Relaxed structures: CaIn2O4

In CaIn2O4, a fraction x of the O atoms was replaced by S. Every composition used one cell of 14 atoms with 8 of these sites, and the atoms and the lattice relaxed.

Ca2In4SO7 (R3m), relaxed in PBEsol:
{"group": "R3m", "cell": {"a": 6.671, "c": 16.314}, "sites": [["Ca", "3a", 0, 0, 0.4996], ["Ca", "3a", 0, 0, 0.707], ["In", "3a", 0, 0, 0.1319], ["In", "9b", 0.1689, 0.3378, 0.9638], ["O", "3a", 0, 0, 0.365], ["O", "9b", 0.0322, 0.5161, 0.8884], ["O", "9b", 0.1908, 0.3817, 0.7078], ["S", "3a", 0, 0, 0.8667]]}

Ca2In4S5O3 (Cm), relaxed in PBEsol:
{"group": "Cm", "cell": {"a": 12.085, "b": 7.201, "c": 7.683, "beta": 126.81}, "sites": [["Ca", "2a", 0.0986, 0.5, 0.6209], ["Ca", "2a", 0.155, 0, 0.601], ["In", "2a", 0.3673, 0.5, 0.1202], ["In", "2a", 0.3766, 0.5, 0.6246], ["In", "4b", 0.1214, 0.2656, 0.1365], ["O", "2a", 0.0876, 0, 0.268], ["O", "2a", 0.1457, 0.5, 0.9685], ["O", "2a", 0.1475, 0.5, 0.3495], ["S", "2a", 0.1373, 0, 0.9312], ["S", "4b", 0.3469, 0.2588, 0.8475], ["S", "4b", 0.3989, 0.258, 0.399]]}

Ca2In4S7O (R3m), relaxed in PBEsol:
{"group": "R3m", "cell": {"a": 7.599, "c": 19.02}, "sites": [["Ca", "3a", 0, 0, 0.2403], ["Ca", "3a", 0, 0, 0.5344], ["In", "3a", 0, 0, 0.869], ["In", "9b", 0.0147, 0.5074, 0.3723], ["O", "3a", 0, 0, 0.6526], ["S", "3a", 0, 0, 0.1042], ["S", "9b", 0.0312, 0.5156, 0.6244], ["S", "9b", 0.1743, 0.3486, 0.4532]]}

CaIn2S4 (Fd-3m), relaxed in r2SCAN:
{"group": "Fd-3m", "origin": 2, "cell": {"a": 11.161}, "sites": [["Ca", "8a", 0.125, 0.125, 0.125], ["In", "16d", 0, 0, 0.5], ["S", "32e", 0.0132, 0.0132, 0.7368]]}

CaIn2S4 (Fd-3m), relaxed in PBEsol:
{"group": "Fd-3m", "origin": 2, "cell": {"a": 11.093}, "sites": [["Ca", "8b", 0.125, 0.125, 0.625], ["In", "16c", 0, 0, 0], ["S", "32e", 0.0131, 0.0131, 0.2369]]}
